Relaxed structures: W3Sn

In W3Sn, a fraction x of the W atoms was replaced by Ta. Every composition used one cell of 8 atoms with 6 of these sites, and the atoms and the lattice relaxed.

W3Sn (Pm-3n), relaxed in WC (Quantum ESPRESSO):
{"group": "Pm-3n", "cell": {"a": 5.1}, "sites": [["Sn", "2a", 0, 0, 0], ["W", "6c", 0, 0.5, 0.25]]}

W3Sn (Pm-3n), relaxed in r2SCAN-L (VASP):
{"group": "Pm-3n", "cell": {"a": 5.132}, "sites": [["Sn", "2a", 0, 0, 0], ["W", "6c", 0, 0.5, 0.25]]}

TaW2Sn (Ama2), relaxed in PBEsol (GPAW):
{"group": "Ama2", "cell": {"a": 5.136, "b": 7.267, "c": 7.263}, "sites": [["Sn", "4b", 0.25, 0.2484, 0.7503], ["Ta", "4b", 0.25, 0.1255, 0.3744], ["W", "4a", 0, 0, 0.0008], ["W", "4b", 0.25, 0.375, 0.1246]]}

TaW2Sn (Ama2), relaxed in r2SCAN-L (VASP):
{"group": "Ama2", "cell": {"a": 5.18, "b": 7.33, "c": 7.323}, "sites": [["Sn", "4b", 0.25, 0.248, 0.7503], ["Ta", "4b", 0.25, 0.1253, 0.3741], ["W", "4a", 0, 0, 0.0013], ["W", "4b", 0.25, 0.3749, 0.1244]]}

Ta2WSn (Ama2), relaxed in PBEsol (GPAW):
{"group": "Ama2", "cell": {"a": 5.199, "b": 7.345, "c": 7.339}, "sites": [["Sn", "4b", 0.25, 0.2507, 0.7501], ["Ta", "4a", 0, 0, 0.5012], ["Ta", "4b", 0.25, 0.1257, 0.1246], ["W", "4b", 0.25, 0.3748, 0.374]]}

Ta2WSn (Ama2), relaxed in WC (Quantum ESPRESSO):
{"group": "Ama2", "cell": {"a": 5.208, "b": 7.359, "c": 7.352}, "sites": [["Sn", "4b", 0.25, 0.2507, 0.7501], ["Ta", "4a", 0, 0, 0.5012], ["Ta", "4b", 0.25, 0.1258, 0.1246], ["W", "4b", 0.25, 0.3747, 0.374]]}

Ta2WSn (Ama2), relaxed in r2SCAN-L (VASP):
{"group": "Ama2", "cell": {"a": 5.246, "b": 7.407, "c": 7.4}, "sites": [["Sn", "4b", 0.25, 0.2507, 0.7502], ["Ta", "4a", 0, 0, 0.501], ["Ta", "4b", 0.25, 0.1257, 0.1248], ["W", "4b", 0.25, 0.3745, 0.374]]}

Ta5WSn2 (P-4m2), relaxed in PBEsol (GPAW):
{"group": "P-4m2", "cell": {"a": 5.226, "c": 5.231}, "sites": [["Sn", "2g", 0, 0.5, 0.2511], ["Ta", "1c", 0.5, 0.5, 0.5], ["Ta", "4j", 0, 0.2498, 0.752], ["W", "1b", 0.5, 0.5, 0]]}

Ta5WSn2 (P-4m2), relaxed in r2SCAN-L (VASP):
{"group": "P-4m2", "cell": {"a": 5.273, "c": 5.274}, "sites": [["Sn", "2g", 0, 0.5, 0.2516], ["Ta", "1c", 0.5, 0.5, 0.5], ["Ta", "4j", 0, 0.2495, 0.752], ["W", "1b", 0.5, 0.5, 0]]}

Ta3Sn (Pm-3n), relaxed in WC (Quantum ESPRESSO):
{"group": "Pm-3n", "cell": {"a": 5.271}, "sites": [["Sn", "2a", 0, 0, 0], ["Ta", "6c", 0, 0.5, 0.25]]}

Ta3Sn (Pm-3n), relaxed in r2SCAN-L (VASP):
{"group": "Pm-3n", "cell": {"a": 5.309}, "sites": [["Sn", "2a", 0, 0, 0], ["Ta", "6c", 0, 0.5, 0.25]]}
